Relaxed structures: MgCdS2

Biaxial strain was applied to MgCdS2 in the (001) plane. Positive strain is tensile. The atoms and the rest of the lattice relaxed, so that the only stress is the imposed one.

MgCdS2 (P-4m2), relaxed in BLYP (VASP):
{"group": "P-4m2", "cell": {"a": 4.171, "c": 5.871}, "sites": [["Cd", "1c", 0.5, 0.5, 0.5], ["Mg", "1a", 0, 0, 0], ["S", "2g", 0, 0.5, 0.2329]]}

MgCdS2 (P-4m2), relaxed in mBEEF (VASP):
{"group": "P-4m2", "cell": {"a": 4.094, "c": 5.755}, "sites": [["Cd", "1c", 0.5, 0.5, 0.5], ["Mg", "1a", 0, 0, 0], ["S", "2g", 0, 0.5, 0.2347]]}

MgCdS2 (P-4m2), relaxed in TPSS (VASP):
{"group": "P-4m2", "cell": {"a": 4.118, "c": 5.778}, "sites": [["Cd", "1c", 0.5, 0.5, 0.5], ["Mg", "1a", 0, 0, 0], ["S", "2g", 0, 0.5, 0.2354]]}

MgCdS2 (P-4m2), -1.2% biaxial strain in the (001) plane, relaxed in r2SCAN (VASP):
{"group": "P-4m2", "cell": {"a": 4.037, "c": 5.839}, "sites": [["Cd", "1c", 0.5, 0.5, 0.5], ["Mg", "1a", 0, 0, 0], ["S", "2g", 0, 0.5, 0.236]]}

MgCdS2 (P-4m2), -1.2% biaxial strain in the (001) plane, relaxed in PBEsol (Quantum ESPRESSO):
{"group": "P-4m2", "cell": {"a": 4.022, "c": 5.795}, "sites": [["Cd", "1c", 0.5, 0.5, 0.5], ["Mg", "1a", 0, 0, 0], ["S", "2g", 0, 0.5, 0.2394]]}

MgCdS2 (P-4m2), -1.2% biaxial strain in the (001) plane, relaxed in BLYP (VASP):
{"group": "P-4m2", "cell": {"a": 4.121, "c": 5.962}, "sites": [["Cd", "1c", 0.5, 0.5, 0.5], ["Mg", "1a", 0, 0, 0], ["S", "2g", 0, 0.5, 0.2333]]}

MgCdS2 (P-4m2), -1.2% biaxial strain in the (001) plane, relaxed in mBEEF (VASP):
{"group": "P-4m2", "cell": {"a": 4.045, "c": 5.844}, "sites": [["Cd", "1c", 0.5, 0.5, 0.5], ["Mg", "1a", 0, 0, 0], ["S", "2g", 0, 0.5, 0.235]]}

MgCdS2 (P-4m2), -1.2% biaxial strain in the (001) plane, relaxed in TPSS (VASP):
{"group": "P-4m2", "cell": {"a": 4.068, "c": 5.878}, "sites": [["Cd", "1c", 0.5, 0.5, 0.5], ["Mg", "1a", 0, 0, 0], ["S", "2g", 0, 0.5, 0.2358]]}

MgCdS2 (P-4m2), -1.2% biaxial strain in the (001) plane, relaxed in PBEsol+D3(BJ) (SIESTA):
{"group": "P-4m2", "cell": {"a": 4.011, "c": 5.754}, "sites": [["Cd", "1c", 0.5, 0.5, 0.5], ["Mg", "1a", 0, 0, 0], ["S", "2g", 0, 0.5, 0.2394]]}

MgCdS2 (P-4m2), -2.4% biaxial strain in the (001) plane, relaxed in r2SCAN (VASP):
{"group": "P-4m2", "cell": {"a": 3.988, "c": 5.936}, "sites": [["Cd", "1c", 0.5, 0.5, 0.5], ["Mg", "1a", 0, 0, 0], ["S", "2g", 0, 0.5, 0.2363]]}

MgCdS2 (P-4m2), -2.4% biaxial strain in the (001) plane, relaxed in PBEsol (Quantum ESPRESSO):
{"group": "P-4m2", "cell": {"a": 3.973, "c": 5.893}, "sites": [["Cd", "1c", 0.5, 0.5, 0.5], ["Mg", "1a", 0, 0, 0], ["S", "2g", 0, 0.5, 0.2397]]}

MgCdS2 (P-4m2), -2.4% biaxial strain in the (001) plane, relaxed in BLYP (VASP):
{"group": "P-4m2", "cell": {"a": 4.071, "c": 6.051}, "sites": [["Cd", "1c", 0.5, 0.5, 0.5], ["Mg", "1a", 0, 0, 0], ["S", "2g", 0, 0.5, 0.2336]]}

MgCdS2 (P-4m2), -2.4% biaxial strain in the (001) plane, relaxed in mBEEF (VASP):
{"group": "P-4m2", "cell": {"a": 3.996, "c": 5.944}, "sites": [["Cd", "1c", 0.5, 0.5, 0.5], ["Mg", "1a", 0, 0, 0], ["S", "2g", 0, 0.5, 0.2353]]}

MgCdS2 (P-4m2), -2.4% biaxial strain in the (001) plane, relaxed in TPSS (VASP):
{"group": "P-4m2", "cell": {"a": 4.019, "c": 5.975}, "sites": [["Cd", "1c", 0.5, 0.5, 0.5], ["Mg", "1a", 0, 0, 0], ["S", "2g", 0, 0.5, 0.2362]]}

MgCdS2 (P-4m2), -2.4% biaxial strain in the (001) plane, relaxed in PBEsol+D3(BJ) (SIESTA):
{"group": "P-4m2", "cell": {"a": 3.962, "c": 5.856}, "sites": [["Cd", "1c", 0.5, 0.5, 0.5], ["Mg", "1a", 0, 0, 0], ["S", "2g", 0, 0.5, 0.2397]]}

MgCdS2 (P-4m2), -3.6% biaxial strain in the (001) plane, relaxed in r2SCAN (VASP):
{"group": "P-4m2", "cell": {"a": 3.939, "c": 6.029}, "sites": [["Cd", "1c", 0.5, 0.5, 0.5], ["Mg", "1a", 0, 0, 0], ["S", "2g", 0, 0.5, 0.2366]]}

MgCdS2 (P-4m2), -3.6% biaxial strain in the (001) plane, relaxed in PBEsol (Quantum ESPRESSO):
{"group": "P-4m2", "cell": {"a": 3.924, "c": 5.988}, "sites": [["Cd", "1c", 0.5, 0.5, 0.5], ["Mg", "1a", 0, 0, 0], ["S", "2g", 0, 0.5, 0.2399]]}

MgCdS2 (P-4m2), -3.6% biaxial strain in the (001) plane, relaxed in BLYP (VASP):
{"group": "P-4m2", "cell": {"a": 4.021, "c": 6.138}, "sites": [["Cd", "1c", 0.5, 0.5, 0.5], ["Mg", "1a", 0, 0, 0], ["S", "2g", 0, 0.5, 0.2339]]}

MgCdS2 (P-4m2), -3.6% biaxial strain in the (001) plane, relaxed in mBEEF (VASP):
{"group": "P-4m2", "cell": {"a": 3.947, "c": 6.032}, "sites": [["Cd", "1c", 0.5, 0.5, 0.5], ["Mg", "1a", 0, 0, 0], ["S", "2g", 0, 0.5, 0.2356]]}

MgCdS2 (P-4m2), -3.6% biaxial strain in the (001) plane, relaxed in TPSS (VASP):
{"group": "P-4m2", "cell": {"a": 3.97, "c": 6.068}, "sites": [["Cd", "1c", 0.5, 0.5, 0.5], ["Mg", "1a", 0, 0, 0], ["S", "2g", 0, 0.5, 0.2364]]}

MgCdS2 (P-4m2), -3.6% biaxial strain in the (001) plane, relaxed in PBEsol+D3(BJ) (SIESTA):
{"group": "P-4m2", "cell": {"a": 3.914, "c": 5.955}, "sites": [["Cd", "1c", 0.5, 0.5, 0.5], ["Mg", "1a", 0, 0, 0], ["S", "2g", 0, 0.5, 0.24]]}

MgCdS2 (P-4m2), -3.6% biaxial strain in the (001) plane, other dimensions held, relaxed in r2SCAN (VASP):
{"group": "P-4m2", "cell": {"a": 3.939, "c": 5.739}, "sites": [["Cd", "1c", 0.5, 0.5, 0.5], ["Mg", "1a", 0, 0, 0], ["S", "2g", 0, 0.5, 0.235]]}

MgCdS2 (P-4m2), -3.6% biaxial strain in the (001) plane, other dimensions held, relaxed in PBEsol (Quantum ESPRESSO):
{"group": "P-4m2", "cell": {"a": 3.924, "c": 5.694}, "sites": [["Cd", "1c", 0.5, 0.5, 0.5], ["Mg", "1a", 0, 0, 0], ["S", "2g", 0, 0.5, 0.2382]]}

MgCdS2 (P-4m2), -3.6% biaxial strain in the (001) plane, other dimensions held, relaxed in BLYP (VASP):
{"group": "P-4m2", "cell": {"a": 4.021, "c": 5.87}, "sites": [["Cd", "1c", 0.5, 0.5, 0.5], ["Mg", "1a", 0, 0, 0], ["S", "2g", 0, 0.5, 0.2328]]}

MgCdS2 (P-4m2), -3.6% biaxial strain in the (001) plane, other dimensions held, relaxed in mBEEF (VASP):
{"group": "P-4m2", "cell": {"a": 3.947, "c": 5.754}, "sites": [["Cd", "1c", 0.5, 0.5, 0.5], ["Mg", "1a", 0, 0, 0], ["S", "2g", 0, 0.5, 0.2344]]}

MgCdS2 (P-4m2), -3.6% biaxial strain in the (001) plane, other dimensions held, relaxed in TPSS (VASP):
{"group": "P-4m2", "cell": {"a": 3.97, "c": 5.778}, "sites": [["Cd", "1c", 0.5, 0.5, 0.5], ["Mg", "1a", 0, 0, 0], ["S", "2g", 0, 0.5, 0.2349]]}

MgCdS2 (P-4m2), -3.6% biaxial strain in the (001) plane, other dimensions held, relaxed in PBEsol+D3(BJ) (SIESTA):
{"group": "P-4m2", "cell": {"a": 3.914, "c": 5.648}, "sites": [["Cd", "1c", 0.5, 0.5, 0.5], ["Mg", "1a", 0, 0, 0], ["S", "2g", 0, 0.5, 0.238]]}
